Relaxed structures: Sc4As2SeS

One point defect at a time was put into Sc4As2SeS: Sc vacancy (next to 3 As, 2 S and 1 Se); As vacancy (site 1 of 2); N interstitial. The perfect cell has 32 atoms. Its lattice was held, and the atoms relaxed.

A neutral Sc vacancy (next to 3 As, 2 S and 1 Se) in Sc4As2SeS (P2/m), 32-atom cell, relaxed in r2SCAN:
31
Lattice="4.4226 0 6.2527 -6.632 7.6536 -0.005 -6.632 -7.6536 -0.005" pbc="T T T"
Se -9.956 -1.922 -0.008
Se -3.324 -1.905 -0.003
As -6.624 -0.001 0.007
As -6.624 3.828 0.007
Sc -8.772 -3.851 1.591
Sc -2.214 -3.845 1.608
Sc -5.571 -1.982 1.563
Sc -8.846 0.018 1.603
Sc -2.14 0.025 1.596
Sc -5.564 1.913 1.589
Sc -5.571 5.809 1.563
As -7.735 -1.907 3.111
As -1.103 -1.92 3.116
S -4.424 0.005 3.118
As -7.746 1.913 3.117
As -1.072 1.913 3.092
S -4.424 3.822 3.118
S -4.389 -3.748 3.168
S -4.389 7.575 3.168
Sc -6.659 -3.853 4.595
Sc -0.027 0.026 4.6
Sc -3.292 -5.74 4.654
Sc -0.059 -3.844 4.673
Sc -3.277 -1.903 4.666
Sc -6.691 0.017 4.668
Sc -3.282 1.913 4.673
Sc -3.277 5.73 4.666
As -2.215 -7.639 6.242
As -2.215 -3.842 6.242
Se -5.534 1.913 6.244
Se 1.1 1.913 6.245

A neutral Sc vacancy (next to 3 As, 2 S and 1 Se) in Sc4As2SeS (P2/m), 32-atom cell, relaxed in PBEsol:
31
Lattice="4.3592 0 6.1798 -6.5436 7.5644 -0.0002 -6.5436 -7.5644 -0.0002" pbc="T T T"
As -6.535 -7.521 0.015
As -6.535 -3.825 0.015
As -6.538 0 0.009
Se -9.843 1.891 0.01
As -6.538 3.782 0.009
Sc -8.68 -3.801 1.581
Sc -2.196 -3.797 1.586
Sc -5.484 -1.947 1.559
Sc -8.739 0.015 1.586
Sc -2.136 0.019 1.581
Sc -5.475 1.891 1.582
Sc -5.484 5.73 1.559
As -1.031 1.891 3.034
S -4.342 -3.724 3.124
As -7.637 -1.883 3.083
As -1.093 -1.899 3.083
S -4.366 -0.002 3.09
As -7.644 1.891 3.086
S -4.366 3.784 3.09
S -4.342 7.506 3.124
Sc -3.267 -5.673 4.594
Sc -6.565 -3.806 4.555
Sc -0.043 -3.795 4.618
Sc -3.247 -1.891 4.616
Sc -6.587 0.013 4.618
Sc -0.021 0.024 4.555
Sc -3.251 1.891 4.607
Sc -3.247 5.673 4.616
Se -5.464 -1.902 6.177
Se 1.08 -1.88 6.177
Se 1.079 1.891 6.174

A neutral As vacancy (site 1 of 2) in Sc4As2SeS (P2/m), 32-atom cell, relaxed in r2SCAN:
{"group": "C2/m", "cell": {"a": 13.254, "b": 15.307, "c": 7.659, "beta": 125.25}, "sites": [["As", "2b", 0, 0.5, 0], ["As", "4g", 0, 0.2473, 0], ["As", "8j", 0.2486, 0.1242, 0.0012], ["S", "2c", 0, 0, 0.5], ["S", "2d", 0, 0.5, 0.5], ["S", "4h", 0, 0.2493, 0.5], ["Sc", "4i", 0.2386, 0.5, 0.7449], ["Sc", "4i", 0.249, 0, 0.7592], ["Sc", "8j", 0.0034, 0.1281, 0.7426], ["Sc", "8j", 0.0039, 0.3738, 0.7548], ["Sc", "8j", 0.248, 0.2508, 0.2395], ["Se", "8j", 0.2488, 0.1241, 0.4978]]}

A neutral As vacancy (site 1 of 2) in Sc4As2SeS (P2/m), 32-atom cell, relaxed in PBEsol:
{"group": "C2/m", "cell": {"a": 13.087, "b": 15.129, "c": 7.563, "beta": 125.2}, "sites": [["As", "2b", 0, 0.5, 0], ["As", "4g", 0, 0.2475, 0], ["As", "8j", 0.2487, 0.1242, 0.4962], ["S", "2c", 0, 0, 0.5], ["S", "2d", 0, 0.5, 0.5], ["S", "4h", 0, 0.2493, 0.5], ["Sc", "4i", 0.2373, 0.5, 0.7323], ["Sc", "4i", 0.2475, 0, 0.7391], ["Sc", "8j", 0.0028, 0.1283, 0.2657], ["Sc", "8j", 0.003, 0.3738, 0.2546], ["Sc", "8j", 0.2492, 0.2507, 0.2559], ["Se", "8j", 0.2489, 0.1242, 0.9999]]}

A neutral N interstitial in Sc4As2SeS (P2/m), 32-atom cell, relaxed in r2SCAN:
33
Lattice="4.4226 0 6.2527 -6.632 7.6536 -0.005 -6.632 -7.6536 -0.005" pbc="T T T"
As -6.608 -3.904 0.043
Se -9.83 -2.054 0.017
Se -3.329 -1.982 0.046
As -6.622 -0.058 0.043
Se -9.83 1.938 0.017
Se -3.329 1.866 0.046
As -6.608 3.788 0.043
N -11.933 -0.058 0.483
Sc -5.541 -5.952 1.518
Sc -5.541 5.836 1.518
Sc -5.563 -1.971 1.62
Sc -8.797 -0.058 1.638
Sc -5.563 1.855 1.62
Sc -2.141 3.735 1.663
Sc -8.773 3.802 1.658
Sc -2.334 -0.058 1.762
S -4.434 -3.857 3.11
As -1.06 -1.951 3.147
As -1.06 1.835 3.147
S -4.434 3.741 3.11
As -7.735 -1.958 3.175
S -4.485 -0.058 3.232
As -7.735 1.842 3.175
S 2.255 -0.058 3.258
Sc -3.341 -5.65 4.614
Sc -3.341 5.534 4.614
Sc -3.22 -1.968 4.695
Sc -0.029 -0.058 4.7
Sc -3.22 1.852 4.695
Sc -6.665 3.766 4.67
Sc -0.033 3.772 4.675
Sc -6.736 -0.058 4.825
As 3.971 -0.058 6.146

A neutral N interstitial in Sc4As2SeS (P2/m), 32-atom cell, relaxed in PBEsol:
33
Lattice="4.3592 0 6.1798 -6.5436 7.5644 -0.0002 -6.5436 -7.5644 -0.0002" pbc="T T T"
As -6.52 -3.852 0.049
Se -9.701 -2.035 0.016
Se -3.279 -1.957 0.045
As -6.546 -0.057 0.042
Se -3.279 1.843 0.045
Se -9.701 1.92 0.016
As -6.52 3.737 0.049
N -11.727 -0.057 0.517
Sc -5.452 -5.864 1.525
Sc -5.452 5.749 1.525
Sc -2.132 -3.804 1.645
Sc -5.473 -1.938 1.612
Sc -8.717 -0.057 1.618
Sc -5.473 1.824 1.612
Sc -2.132 3.689 1.645
Sc -2.325 -0.057 1.738
S -4.383 -3.81 3.071
As -7.638 -1.932 3.137
As -1.048 -1.926 3.111
As -7.638 1.817 3.137
As -1.048 1.811 3.111
S -4.383 3.696 3.071
S -4.441 -0.057 3.206
S 2.227 -0.057 3.239
Sc -3.309 -5.58 4.562
Sc -3.197 -1.948 4.627
Sc -3.197 1.833 4.627
Sc -6.565 3.722 4.62
Sc -0.022 3.728 4.62
Sc -3.309 5.466 4.562
Sc -0.018 -0.057 4.653
Sc -6.646 -0.057 4.774
As 3.934 -0.057 6.087
